Computed properties of Pd2Ni2GeSi (P-6m2)

The starting structure is that of Ni2Si (P6_3/mmc), with 1/2 of the Ni replaced by Pd and 1/2 of the Si replaced by Ge in one ordered arrangement.

How was it computed?
We optimised the atoms and lattice with plane-wave PBE in VASP, keeping the symmetry. We then ran LAK (VASP) on the result. For comparison we relaxed it with the machine-learned potential MACE-MPA-0.

Computing times, on virtual CPUs of a shared server
Method | k-points | One run
PBE (VASP) | 11×11×7 | 2.8 min on 1 CPU
LAK (VASP) | 11×11×7 | 7.4 min on 4 CPUs
MACE-MPA-0 | n/a | under 1 s on 1 CPU
One run is the wall time to compute the 6-atom cell from scratch, at fixed geometry with those k-points, plus any analysis of its bands, orbitals and charges, which differs between methods.

A machine-learned potential finds that this structure, once disturbed, distorts and gains at least 121 meV per atom. The density of states is a broadened average over interpolated bands, and can be 20% or more from the value at the Fermi level itself. The properties listed below are for a state with no moment on Ni.

Where are the atoms?
The crystal is hexagonal, P-6m2 (No. 187), with a = 4.051 Å, c = 5.567 Å. Its sites are Si 1e (2/3, 1/3, 0); Ni 1c (1/3, 2/3, 0), 1f (2/3, 1/3, 1/2); Ge 1d (1/3, 2/3, 1/2); Pd 2g (0, 0, 0.246).

What does the calculation predict?
Property | Method and value
Formation energy (eV/atom) | PBE gives −0.404, MACE-MPA-0 gives −0.409
Volume per atom (Å³) | PBE gives 13.18, MACE-MPA-0 gives 13.10
Bulk modulus (GPa) | MACE-MPA-0 gives 168
Density of states at E_F (states/eV per atom) | PBE gives 0.56, LAK gives 0.49

It has no band gap in PBE, and the states at the Fermi level are mainly Ni d and Pd d.

What is known of its stability?
At 0 K, MACE-MPA-0 finds it unstable, with imaginary vibration at the zone centre (down to 81i cm⁻¹).